Computed properties of SrCaIr2Fe2Si4 (C222)

SrCaIr2Fe2Si4 was modelled from CaIrFeGe2 (I-4m2) by replacing 50% of the Ca by Sr in an ordered pattern, then replacing Ge by Si.

Our DFT code relaxed the cell in r2SCAN, with our DFT code's soft PAW datasets, plane waves to 500 eV, Gaussian smearing of 0.1 eV. A copy was also relaxed with the hybrid HSE06 (our DFT code), PBEsol (our DFT code) and the machine-learned potential PET-OMat-S.

Computing times, on virtual CPUs of a shared AMD EPYC server
Method | k-points | One run
r2SCAN (our DFT code) | 7×6×7 | 2.6 min on 1 CPU
PBEsol (our DFT code) | 7×6×7 | 74 s on 1 CPU
r2SCAN+rVV10 (our DFT code) | 7×6×7 | 95 s on 1 CPU
MS-B86bl (VASP) | 7×6×7 | not given
HSE06 (our DFT code) | 7×6×7 | 1.9 min on 8 CPUs
PET-OMat-S | n/a | under 1 s on 1 CPU
PBEsol+DMFT (w2dynamics) | 6×6×6 | not given
One run is the wall time to compute the 10-atom cell from scratch, at fixed geometry with those k-points, plus any analysis of its bands, orbitals and charges, which differs between methods. DMFT's k-points and times are for primitive cells, which can have fewer atoms, and one run covers its bands and all the iterations of its loop.

The properties listed below are for a state with no moment on Fe. HSE06 tends to make a metal's bands too wide and its moments too large, so a GGA is often nearer to measurement. The density of states is a broadened average over interpolated bands, and can be 20% or more from the value at the Fermi level itself.

Property | r2SCAN | HSE06 | PBEsol | PET-OMat-S
Formation energy (eV/atom) | −0.604 | −0.445 | −0.697 | −0.659
Volume per atom (Å³) | 16.62 | 16.57 | 16.25 | 16.88
Bulk modulus (GPa) | n/a | n/a | 121 | 100
Density of states at E_F (states/eV per atom) | 0.59 | 0.38 | 0.65 | n/a
Shear modulus (GPa) | n/a | n/a | 78 | 71
Debye temperature from elasticity (K) | n/a | n/a | 420 | 403
Highest phonon at Γ (cm⁻¹) | 452 | n/a | 447 | 432

It has no band gap in r2SCAN. It has none in HSE06 either. Dynamical mean-field theory (PBEsol+DMFT in w2dynamics; U = 6.6 eV and J = 0.82 eV on Fe d) describes the paramagnet at 600 K. Such results depend on U and J. The paramagnet is a Fermi liquid. It has a mass enhancement of 1.4 and no large unscreened d moment.

At 0 K, r2SCAN finds no imaginary vibration at the zone centre.

The crystal is orthorhombic (C222). Its primitive cell in extended XYZ format, in Å:
10
Lattice="4.0645 4.0645 0 4.0658 -4.0658 0 -2.0323 -2.0323 -5.0298" pbc="T T T"
Sr 0 0 0
Ca 4.065 -0.001 0
Fe 4.055 -2.022 -2.515
Fe 0.011 -2.043 -2.515
Si 2.033 -2.033 -1.36
Si 2.032 2.032 -1.386
Si 0 0 -3.644
Si 4.065 -0.001 -3.67
Ir 2.022 -4.055 -2.515
Ir 2.043 -0.011 -2.515